Relaxed structures: NbSiC2

In NbSiC2, every Nb atom was replaced by Zr or Ta. Each began in the structure of NbSiC2, and the atoms and the lattice relaxed within its symmetry.

ZrSiC2 (P3m1), relaxed in PBEsol (Quantum ESPRESSO):
{"group": "P3m1", "cell": {"a": 3.326, "c": 16.507}, "sites": [["C", "1a", 0, 0, 0.1205], ["C", "1a", 0, 0, 0.6023], ["C", "1b", "1/3", "2/3", 0.4562], ["C", "1b", "1/3", "2/3", 0.7881], ["C", "1c", "2/3", "1/3", 0.3074], ["C", "1c", "2/3", "1/3", 0.9766], ["Si", "1a", 0, 0, 0.0082], ["Si", "1a", 0, 0, 0.4902], ["Si", "1b", "1/3", "2/3", 0.3395], ["Zr", "1b", "1/3", "2/3", 0.6548], ["Zr", "1c", "2/3", "1/3", 0.1708], ["Zr", "1c", "2/3", "1/3", 0.8393]]}
